TaNiAgAl (F-43m)

TaNiAgAl was modelled from TaRuAgAl (F-43m; itself made from TaRu2Al by substitution) by replacing Ru by Ni.

r2SCAN: meta-GGA DFT (VASP), gave the structure
MACE-MPA-0: machine-learned potential, relaxed for itself
LDA: plane-wave DFT (VASP), relaxed for itself

Computing times, on virtual CPUs of a shared Intel Xeon server
Method | k-points | One run
r2SCAN (VASP) | 11×11×11 | not given
r2SCAN (GPAW) | 11×11×11 | 2 min on 6 CPUs
LDA (VASP) | 11×11×11 | not given
SCAN (VASP) | 11×11×11 | not given
MACE-MPA-0 | n/a | under 1 s on 1 CPU
One run is the wall time to compute the 4-atom cell from scratch, at fixed geometry with those k-points, plus any analysis of its bands, orbitals and charges, which differs between methods.

The properties listed below are for a state with no moment on Ni. The Fermi velocity is from interpolated bands, which at times puts it 10 to 20% too low. The density of states is a broadened average over interpolated bands, and can be 20% or more from the value at the Fermi level itself.

Property | r2SCAN | MACE-MPA-0 | LDA
Formation energy (eV/atom) | 0.017 | 0.003 | −0.034
Volume per atom (Å³) | 15.00 | 15.21 | 14.47
Density of states at E_F (states/eV per atom) | 0.48 | n/a | 0.52
Mean Fermi velocity (10⁵ m/s) | 4.6 | n/a | 4.5

It has no band gap in r2SCAN, and the states at the Fermi level are mainly Ta d and Ni d.

At 0 K, MACE-MPA-0 finds almost no stiffness against one strain.

The crystal is cubic (F-43m). Its primitive cell in POSCAR format:
TaNiAgAl
1.0
0 3.1069 3.1069
3.1069 0 3.1069
3.1069 3.1069 0
Al Ni Ag Ta
1 1 1 1
Direct
0.5 0.5 0.5
0.75 0.75 0.75
0.25 0.25 0.25
0 0 0